Relaxed structures: CsK2I3

In CsK2I3, a fraction x of the K atoms was replaced by Na. Every composition used one cell of 12 atoms with 4 of these sites, and the atoms and the lattice relaxed.

Cs2K3NaI6 (Cm), relaxed in PBEsol (VASP):
{"group": "Cm", "cell": {"a": 26.328, "b": 5.007, "c": 8.685, "beta": 109.18}, "sites": [["Cs", "2a", 0.0057, 0, 0.0085], ["Cs", "2a", 0.4993, 0, 0.4959], ["I", "2a", 0.0973, 0, 0.7484], ["I", "2a", 0.1014, 0.5, 0.2825], ["I", "2a", 0.2431, 0.5, 0.7302], ["I", "2a", 0.2468, 0, 0.2614], ["I", "2a", 0.4035, 0.5, 0.2301], ["I", "2a", 0.4079, 0, 0.7479], ["K", "2a", 0.172, 0.5, 0.0056], ["K", "2a", 0.3229, 0, 0.9866], ["K", "2a", 0.3282, 0.5, 0.498], ["Na", "2a", 0.1719, 0, 0.505]]}

CsKNaI3 (C2/m), relaxed in PBEsol (VASP):
{"group": "C2/m", "cell": {"a": 25.968, "b": 4.927, "c": 8.57, "beta": 109.17}, "sites": [["Cs", "4i", 0.2434, 0, 0.2368], ["I", "2a", 0, 0, 0], ["I", "2d", 0, 0.5, 0.5], ["I", "4i", 0.1462, 0.5, 0.9573], ["I", "4i", 0.1552, 0, 0.5092], ["K", "4i", 0.0783, 0.5, 0.2472], ["Na", "4i", 0.0742, 0, 0.737]]}

Cs2KNa3I6 (Cm), relaxed in PBEsol (VASP):
{"group": "Cm", "cell": {"a": 25.74, "b": 4.833, "c": 8.404, "beta": 108.97}, "sites": [["Cs", "2a", 0.0012, 0.5, 0.5041], ["Cs", "2a", 0.4942, 0.5, 0.9905], ["I", "2a", 0.0973, 0.5, 0.2483], ["I", "2a", 0.1021, 0, 0.7843], ["I", "2a", 0.2528, 0, 0.2399], ["I", "2a", 0.2566, 0.5, 0.7719], ["I", "2a", 0.3932, 0, 0.7197], ["I", "2a", 0.3978, 0.5, 0.2371], ["K", "2a", 0.1769, 0, 0.5107], ["Na", "2a", 0.1766, 0.5, 0.0099], ["Na", "2a", 0.3241, 0.5, 0.4866], ["Na", "2a", 0.3271, 0, 0.9971]]}

CsNa2I3 (C2/m), relaxed in r2SCAN (VASP):
{"group": "C2/m", "cell": {"a": 8.294, "b": 4.784, "c": 12.307, "beta": 90.05}, "sites": [["Cs", "2a", 0, 0, 0], ["I", "2c", 0, 0, 0.5], ["I", "4i", 0.1665, 0.5, 0.7888], ["Na", "4i", 0.1671, 0.5, 0.3543]]}

CsNa2I3 (C2/m), relaxed in PBEsol (VASP):
{"group": "C2/m", "cell": {"a": 8.232, "b": 4.752, "c": 12.052, "beta": 90.0}, "sites": [["Cs", "2a", 0, 0, 0], ["I", "2c", 0, 0, 0.5], ["I", "4i", 0.1667, 0.5, 0.2096], ["Na", "4i", 0.1666, 0.5, 0.6464]]}
